Relaxed structures: TaNbVN3

In TaNbVN3, every Nb atom was replaced by Ti, Zr or Hf. Each began in the structure of TaNbVN3, and the atoms and the lattice relaxed within its symmetry.

TaNbVN3 (P-6), relaxed in r2SCAN (our DFT code):
{"group": "P-6", "cell": {"a": 5.111, "c": 2.825}, "sites": [["N", "3j", 0.0608, 0.3265, 0], ["Nb", "1e", "2/3", "1/3", 0], ["Ta", "1d", "1/3", "2/3", 0.5], ["V", "1b", 0, 0, 0.5]]}

TaNbVN3 (P-6), relaxed in BEEF-vdW (VASP):
{"group": "P-6", "cell": {"a": 5.138, "c": 2.846}, "sites": [["N", "3j", 0.0594, 0.3265, 0], ["Nb", "1e", "2/3", "1/3", 0], ["Ta", "1d", "1/3", "2/3", 0.5], ["V", "1b", 0, 0, 0.5]]}

TaNbVN3 (P-6), relaxed in r2SCAN+SOC (our DFT code):
{"group": "P-6", "cell": {"a": 5.111, "c": 2.824}, "sites": [["N", "3j", 0.0609, 0.3266, 0], ["Nb", "1e", "2/3", "1/3", 0], ["Ta", "1d", "1/3", "2/3", 0.5], ["V", "1b", 0, 0, 0.5]]}

TaTiVN3 (P-6), relaxed in r2SCAN (our DFT code):
{"group": "P-6", "cell": {"a": 5.053, "c": 2.819}, "sites": [["N", "3j", 0.0509, 0.3262, 0], ["Ta", "1d", "1/3", "2/3", 0.5], ["Ti", "1e", "2/3", "1/3", 0], ["V", "1b", 0, 0, 0.5]]}

TaTiVN3 (P-6), relaxed in PBEsol (our DFT code):
{"group": "P-6", "cell": {"a": 5.025, "c": 2.802}, "sites": [["N", "3j", 0.051, 0.3243, 0], ["Ta", "1d", "1/3", "2/3", 0.5], ["Ti", "1e", "2/3", "1/3", 0], ["V", "1b", 0, 0, 0.5]]}

TaTiVN3 (P-6), relaxed in BEEF-vdW (VASP):
{"group": "P-6", "cell": {"a": 5.087, "c": 2.838}, "sites": [["N", "3j", 0.0504, 0.3263, 0], ["Ta", "1d", "1/3", "2/3", 0.5], ["Ti", "1e", "2/3", "1/3", 0], ["V", "1b", 0, 0, 0.5]]}

TaTiVN3 (P-6), relaxed in r2SCAN+SOC (our DFT code):
{"group": "P-6", "cell": {"a": 5.053, "c": 2.818}, "sites": [["N", "3j", 0.0509, 0.3263, 0], ["Ta", "1d", "1/3", "2/3", 0.5], ["Ti", "1e", "2/3", "1/3", 0], ["V", "1b", 0, 0, 0.5]]}

TaZrVN3 (P-6), relaxed in PBEsol (our DFT code):
{"group": "P-6", "cell": {"a": 5.137, "c": 2.845}, "sites": [["N", "3j", 0.0743, 0.3259, 0], ["Ta", "1d", "1/3", "2/3", 0.5], ["V", "1b", 0, 0, 0.5], ["Zr", "1e", "2/3", "1/3", 0]]}

TaZrVN3 (P-6), relaxed in BEEF-vdW (VASP):
{"group": "P-6", "cell": {"a": 5.199, "c": 2.885}, "sites": [["N", "3j", 0.0729, 0.3279, 0], ["Ta", "1d", "1/3", "2/3", 0.5], ["V", "1b", 0, 0, 0.5], ["Zr", "1e", "2/3", "1/3", 0]]}

TaZrVN3 (P-6), relaxed in r2SCAN+SOC (our DFT code):
{"group": "P-6", "cell": {"a": 5.169, "c": 2.863}, "sites": [["N", "3j", 0.0742, 0.3279, 0], ["Ta", "1d", "1/3", "2/3", 0.5], ["V", "1b", 0, 0, 0.5], ["Zr", "1e", "2/3", "1/3", 0]]}

TaHfVN3 (P-6), relaxed in PBEsol (our DFT code):
{"group": "P-6", "cell": {"a": 5.122, "c": 2.848}, "sites": [["Hf", "1e", "2/3", "1/3", 0], ["N", "3j", 0.07, 0.326, 0], ["Ta", "1d", "1/3", "2/3", 0.5], ["V", "1b", 0, 0, 0.5]]}

TaHfVN3 (P-6), relaxed in BEEF-vdW (VASP):
{"group": "P-6", "cell": {"a": 5.18, "c": 2.889}, "sites": [["Hf", "1e", "2/3", "1/3", 0], ["N", "3j", 0.0685, 0.328, 0], ["Ta", "1d", "1/3", "2/3", 0.5], ["V", "1b", 0, 0, 0.5]]}

TaHfVN3 (P-6), relaxed in r2SCAN+SOC (our DFT code):
{"group": "P-6", "cell": {"a": 5.15, "c": 2.864}, "sites": [["Hf", "1e", "2/3", "1/3", 0], ["N", "3j", 0.0692, 0.328, 0], ["Ta", "1d", "1/3", "2/3", 0.5], ["V", "1b", 0, 0, 0.5]]}

TaZrVN3 (P-6), held on the lattice of TaNbVN3, relaxed in r2SCAN (our DFT code):
{"group": "P-6", "cell": {"a": 5.111, "c": 2.825}, "sites": [["N", "3j", 0.0749, 0.3263, 0], ["Ta", "1d", "1/3", "2/3", 0.5], ["V", "1b", 0, 0, 0.5], ["Zr", "1e", "2/3", "1/3", 0]]}

TaZrVN3 (P-6), held on the lattice of TaNbVN3, relaxed in PBEsol (our DFT code):
{"group": "P-6", "cell": {"a": 5.082, "c": 2.808}, "sites": [["N", "3j", 0.075, 0.3245, 0], ["Ta", "1d", "1/3", "2/3", 0.5], ["V", "1b", 0, 0, 0.5], ["Zr", "1e", "2/3", "1/3", 0]]}

TaZrVN3 (P-6), held on the lattice of TaNbVN3, relaxed in BEEF-vdW (VASP):
{"group": "P-6", "cell": {"a": 5.138, "c": 2.846}, "sites": [["N", "3j", 0.0737, 0.3263, 0], ["Ta", "1d", "1/3", "2/3", 0.5], ["V", "1b", 0, 0, 0.5], ["Zr", "1e", "2/3", "1/3", 0]]}

TaZrVN3 (P-6), held on the lattice of TaNbVN3, relaxed in r2SCAN+SOC (our DFT code):
{"group": "P-6", "cell": {"a": 5.111, "c": 2.824}, "sites": [["N", "3j", 0.075, 0.3263, 0], ["Ta", "1d", "1/3", "2/3", 0.5], ["V", "1b", 0, 0, 0.5], ["Zr", "1e", "2/3", "1/3", 0]]}
